Relaxed structures: PbO

Biaxial strain was applied to PbO in the (100) plane. Positive strain is tensile. The atoms and the rest of the lattice relaxed, so that the only stress is the imposed one.

PbO (Pbcm), +1.2% biaxial strain in the (100) plane, relaxed in r2SCAN+rVV10 (VASP):
{"group": "Pbcm", "cell": {"a": 5.882, "b": 5.569, "c": 4.778}, "sites": [["O", "4d", 0.1355, 0.5929, 0.25], ["Pb", "4d", 0.2302, 0.5135, 0.75]]}

PbO (Pbcm), +1.2% biaxial strain in the (100) plane, relaxed in rev-vdW-DF2 (VASP):
{"group": "Pbcm", "cell": {"a": 5.897, "b": 5.597, "c": 4.841}, "sites": [["O", "4d", 0.1399, 0.5899, 0.25], ["Pb", "4d", 0.23, 0.5132, 0.75]]}

PbO (Pbcm), +2.4% biaxial strain in the (100) plane, relaxed in r2SCAN+rVV10 (VASP):
{"group": "Pbcm", "cell": {"a": 5.842, "b": 5.635, "c": 4.834}, "sites": [["O", "4d", 0.1364, 0.594, 0.25], ["Pb", "4d", 0.2299, 0.5169, 0.75]]}

PbO (Pbcm), +2.4% biaxial strain in the (100) plane, relaxed in rev-vdW-DF2 (VASP):
{"group": "Pbcm", "cell": {"a": 5.853, "b": 5.663, "c": 4.899}, "sites": [["O", "4d", 0.1413, 0.591, 0.25], ["Pb", "4d", 0.2297, 0.5167, 0.75]]}

PbO (Pbcm), +3.6% biaxial strain in the (100) plane, relaxed in r2SCAN+rVV10 (VASP):
{"group": "Pbcm", "cell": {"a": 5.802, "b": 5.701, "c": 4.891}, "sites": [["O", "4d", 0.1373, 0.5949, 0.25], ["Pb", "4d", 0.2295, 0.5204, 0.75]]}

PbO (Pbcm), +3.6% biaxial strain in the (100) plane, relaxed in rev-vdW-DF2 (VASP):
{"group": "Pbcm", "cell": {"a": 5.811, "b": 5.73, "c": 4.956}, "sites": [["O", "4d", 0.1424, 0.5919, 0.25], ["Pb", "4d", 0.2293, 0.5203, 0.75]]}

PbO (Pbcm), +3.6% biaxial strain in the (100) plane, other dimensions held, relaxed in r2SCAN+rVV10 (VASP):
{"group": "Pbcm", "cell": {"a": 5.921, "b": 5.701, "c": 4.891}, "sites": [["O", "4d", 0.134, 0.5947, 0.25], ["Pb", "4d", 0.2254, 0.5208, 0.75]]}

PbO (Pbcm), +3.6% biaxial strain in the (100) plane, other dimensions held, relaxed in rev-vdW-DF2 (VASP):
{"group": "Pbcm", "cell": {"a": 5.942, "b": 5.73, "c": 4.956}, "sites": [["O", "4d", 0.1385, 0.5917, 0.25], ["Pb", "4d", 0.2248, 0.5208, 0.75]]}
